Relaxed structures: VTaCSe2

In VTaCSe2, every Se atom was replaced by S or Te. Each began in the structure of VTaCSe2, and the atoms and the lattice relaxed within its symmetry.

VTaCSe2 (P3m1), relaxed in rVV10:
{"group": "P3m1", "cell": {"a": 3.27, "c": 8.993}, "sites": [["C", "1a", 0, 0, 0.123], ["Se", "1b", "1/3", "2/3", 0.4283], ["Se", "1c", "2/3", "1/3", 0.7865], ["Ta", "1b", "1/3", "2/3", 0.9918], ["V", "1c", "2/3", "1/3", 0.2381]]}

VTaCSe2 (P3m1), relaxed in r2SCAN+rVV10:
{"group": "P3m1", "cell": {"a": 3.23, "c": 8.929}, "sites": [["C", "1a", 0, 0, 0.1227], ["Se", "1b", "1/3", "2/3", 0.4256], ["Se", "1c", "2/3", "1/3", 0.7893], ["Ta", "1b", "1/3", "2/3", 0.9918], ["V", "1c", "2/3", "1/3", 0.2383]]}

VTaCSe2 (P3m1), relaxed in HSE06+D3(BJ):
{"group": "P3m1", "cell": {"a": 3.169, "c": 8.547}, "sites": [["C", "1a", 0, 0, 0.1263], ["Se", "1b", "1/3", "2/3", 0.4367], ["Se", "1c", "2/3", "1/3", 0.7751], ["Ta", "1b", "1/3", "2/3", 0.9868], ["V", "1c", "2/3", "1/3", 0.2427]]}

VTaCS2 (P3m1), relaxed in rVV10:
{"group": "P3m1", "cell": {"a": 3.213, "c": 8.519}, "sites": [["C", "1a", 0, 0, 0.1236], ["S", "1b", "1/3", "2/3", 0.4298], ["S", "1c", "2/3", "1/3", 0.7843], ["Ta", "1b", "1/3", "2/3", 0.9809], ["V", "1c", "2/3", "1/3", 0.2489]]}

VTaCS2 (P3m1), relaxed in r2SCAN+rVV10:
{"group": "P3m1", "cell": {"a": 3.177, "c": 8.485}, "sites": [["C", "1a", 0, 0, 0.1233], ["S", "1b", "1/3", "2/3", 0.427], ["S", "1c", "2/3", "1/3", 0.7872], ["Ta", "1b", "1/3", "2/3", 0.9817], ["V", "1c", "2/3", "1/3", 0.2483]]}

VTaCS2 (P3m1), relaxed in HSE06+D3(BJ):
{"group": "P3m1", "cell": {"a": 3.122, "c": 8.159}, "sites": [["C", "1a", 0, 0, 0.1264], ["S", "1b", "1/3", "2/3", 0.4368], ["S", "1c", "2/3", "1/3", 0.7749], ["Ta", "1b", "1/3", "2/3", 0.977], ["V", "1c", "2/3", "1/3", 0.2526]]}

VTaCTe2 (P3m1), relaxed in rVV10:
{"group": "P3m1", "cell": {"a": 3.385, "c": 9.71}, "sites": [["C", "1a", 0, 0, 0.1209], ["Ta", "1b", "1/3", "2/3", 0.0074], ["Te", "1b", "1/3", "2/3", 0.4236], ["Te", "1c", "2/3", "1/3", 0.7923], ["V", "1c", "2/3", "1/3", 0.2234]]}

VTaCTe2 (P3m1), relaxed in r2SCAN+rVV10:
{"group": "P3m1", "cell": {"a": 3.339, "c": 9.625}, "sites": [["C", "1a", 0, 0, 0.1209], ["Ta", "1b", "1/3", "2/3", 0.0068], ["Te", "1b", "1/3", "2/3", 0.4219], ["Te", "1c", "2/3", "1/3", 0.7941], ["V", "1c", "2/3", "1/3", 0.224]]}

VTaCTe2 (P3m1), relaxed in HSE06+D3(BJ):
{"group": "P3m1", "cell": {"a": 3.271, "c": 9.137}, "sites": [["C", "1a", 0, 0, 0.124], ["Ta", "1b", "1/3", "2/3", 0.0017], ["Te", "1b", "1/3", "2/3", 0.4347], ["Te", "1c", "2/3", "1/3", 0.7783], ["V", "1c", "2/3", "1/3", 0.2289]]}

VTaCTe2 (P3m1), held on the lattice of VTaCSe2, relaxed in r2SCAN+D3(BJ):
{"group": "P3m1", "cell": {"a": 3.225, "c": 8.868}, "sites": [["C", "1a", 0, 0, 0.1243], ["Ta", "1b", "1/3", "2/3", 0.9971], ["Te", "1b", "1/3", "2/3", 0.4447], ["Te", "1c", "2/3", "1/3", 0.768], ["V", "1c", "2/3", "1/3", 0.2336]]}

VTaCTe2 (P3m1), held on the lattice of VTaCSe2, relaxed in rVV10:
{"group": "P3m1", "cell": {"a": 3.27, "c": 8.992}, "sites": [["C", "1a", 0, 0, 0.1245], ["Ta", "1b", "1/3", "2/3", 0.9982], ["Te", "1b", "1/3", "2/3", 0.4443], ["Te", "1c", "2/3", "1/3", 0.7682], ["V", "1c", "2/3", "1/3", 0.2324]]}

VTaCTe2 (P3m1), held on the lattice of VTaCSe2, relaxed in r2SCAN+rVV10:
{"group": "P3m1", "cell": {"a": 3.23, "c": 8.93}, "sites": [["C", "1a", 0, 0, 0.1241], ["Ta", "1b", "1/3", "2/3", 0.9976], ["Te", "1b", "1/3", "2/3", 0.4435], ["Te", "1c", "2/3", "1/3", 0.7694], ["V", "1c", "2/3", "1/3", 0.233]]}

VTaCTe2 (P3m1), held on the lattice of VTaCSe2, relaxed in HSE06+D3(BJ):
{"group": "P3m1", "cell": {"a": 3.169, "c": 8.547}, "sites": [["C", "1a", 0, 0, 0.1272], ["Ta", "1b", "1/3", "2/3", 0.994], ["Te", "1b", "1/3", "2/3", 0.4507], ["Te", "1c", "2/3", "1/3", 0.759], ["V", "1c", "2/3", "1/3", 0.2366]]}
